Relaxed structures: VTaC2

Hydrostatic pressure was applied to VTaC2. The atoms and the lattice relaxed at each pressure.

VTaC2 (P-6), unstable to distortion according to a learned potential, relaxed in PBEsol (VASP):
{"group": "P-6", "cell": {"a": 4.988, "c": 5.829}, "sites": [["C", "6l", 0.0941, 0.3253, 0.2591], ["Ta", "1c", "1/3", "2/3", 0], ["Ta", "2i", "2/3", "1/3", 0.2432], ["V", "1a", 0, 0, 0], ["V", "1b", 0, 0, 0.5], ["V", "1d", "1/3", "2/3", 0.5]]}

VTaC2 (P-6), at 5 GPa, relaxed in PBEsol (VASP):
{"group": "P-6", "cell": {"a": 4.947, "c": 5.815}, "sites": [["C", "6l", 0.0972, 0.325, 0.2591], ["Ta", "1c", "1/3", "2/3", 0], ["Ta", "2i", "2/3", "1/3", 0.2442], ["V", "1a", 0, 0, 0], ["V", "1b", 0, 0, 0.5], ["V", "1d", "1/3", "2/3", 0.5]]}

VTaC2 (P-6), at 10 GPa, relaxed in PBEsol (VASP):
{"group": "P-6", "cell": {"a": 4.906, "c": 5.805}, "sites": [["C", "6l", 0.1006, 0.3247, 0.259], ["Ta", "1c", "1/3", "2/3", 0], ["Ta", "2i", "2/3", "1/3", 0.2451], ["V", "1a", 0, 0, 0], ["V", "1b", 0, 0, 0.5], ["V", "1d", "1/3", "2/3", 0.5]]}

VTaC2 (P-6), at 15 GPa, relaxed in PBEsol (VASP):
{"group": "P-6", "cell": {"a": 4.864, "c": 5.803}, "sites": [["C", "6l", 0.105, 0.3245, 0.2589], ["Ta", "1c", "1/3", "2/3", 0], ["Ta", "2i", "2/3", "1/3", 0.2461], ["V", "1a", 0, 0, 0], ["V", "1b", 0, 0, 0.5], ["V", "1d", "1/3", "2/3", 0.5]]}

VTaC2 (P-6), at 20 GPa, relaxed in PBEsol (VASP):
{"group": "P-6", "cell": {"a": 4.795, "c": 5.843}, "sites": [["C", "6l", 0.1187, 0.3239, 0.2582], ["Ta", "1c", "1/3", "2/3", 0], ["Ta", "2i", "2/3", "1/3", 0.2509], ["V", "1a", 0, 0, 0], ["V", "1b", 0, 0, 0.5], ["V", "1d", "1/3", "2/3", 0.5]]}
